Relaxed structures: GaBN2

In GaBN2, every Ga atom was replaced by Sc or In. Each began in the structure of GaBN2, and the atoms and the lattice relaxed within its symmetry.

InBN2 (P-62m), unstable to distortion according to a learned potential, relaxed in r2SCAN+rVV10 (VASP):
{"group": "P-62m", "cell": {"a": 5.251, "c": 6.131}, "sites": [["B", "1a", 0, 0, 0], ["B", "2d", "1/3", "2/3", 0.5], ["In", "1b", 0, 0, 0.5], ["In", "2c", "1/3", "2/3", 0], ["N", "3f", 0, 0.7345, 0], ["N", "3g", 0, 0.4155, 0.5]]}

ScBN2 (P-62m), held on the lattice of GaBN2, relaxed in r2SCAN+rVV10 (VASP):
{"group": "P-62m", "cell": {"a": 4.928, "c": 6.407}, "sites": [["B", "1a", 0, 0, 0], ["B", "2d", "1/3", "2/3", 0.5], ["N", "3f", 0, 0.7286, 0], ["N", "3g", 0, 0.4225, 0.5], ["Sc", "1b", 0, 0, 0.5], ["Sc", "2c", "1/3", "2/3", 0]]}

ScBN2 (P-62m), held on the lattice of GaBN2, relaxed in rev-vdW-DF2 (VASP):
{"group": "P-62m", "cell": {"a": 4.947, "c": 6.51}, "sites": [["B", "1a", 0, 0, 0], ["B", "2d", "1/3", "2/3", 0.5], ["N", "3f", 0, 0.7282, 0], ["N", "3g", 0, 0.4208, 0.5], ["Sc", "1b", 0, 0, 0.5], ["Sc", "2c", "1/3", "2/3", 0]]}
